Monoclinic InAlB2Sb4 from first principles

The starting structure is that of GaAlAs2 (R3m), with half of the Al replaced by In and As replaced by Sb and Ga replaced by B in one ordered arrangement.

VASP relaxed the cell in PBEsol, with PBE PAW potentials (B, Al, In_d, Sb), a 520 eV cutoff, Gaussian smearing of 0.1 eV. A copy was also relaxed with the machine-learned potential PET-OMat-S.

Computing times, on virtual CPUs of a shared server
Method | k-points | One run
PBEsol (VASP) | 10×10×5 | 5.2 min on 2 CPUs
r2SCAN (VASP) | 10×10×5 | 6.5 min on 6 CPUs
PET-OMat-S | n/a | under 1 s on 1 CPU
One run is the wall time to compute the 8-atom cell from scratch, at fixed geometry with those k-points, plus any analysis of its bands, orbitals and charges, which differs between methods.

The density of states is a broadened average over interpolated bands, and can be 20% or more from the value at the Fermi level itself.

Property | PBEsol | PET-OMat-S
Formation energy (eV/atom) | 0.394 | 0.372
Volume per atom (Å³) | 24.49 | 25.34
Bulk modulus (GPa) | n/a | 54
Density of states at E_F (states/eV per atom) | 0.14 | n/a

It has no band gap in PBEsol.

At 0 K, PET-OMat-S finds no imaginary vibration in a supercell of 64 atoms. In PBEsol it is unstable against its elements.

The crystal is monoclinic (Cm). Its primitive cell in fractional coordinates:
a, b, c = 7.291, 7.291, 7.027 Å; α, β, γ = 99.24°, 99.24°, 32.13°
B 0.2499 0.2499 0.7482
B 0.7531 0.7531 0.2543
Al 0.5027 0.5027 0.5
In 0.0068 0.0068 0.003
Sb 0.6981 0.6981 0.5667
Sb 0.414 0.414 0.7917
Sb 0.2073 0.2073 0.0697
Sb 0.9182 0.9182 0.3164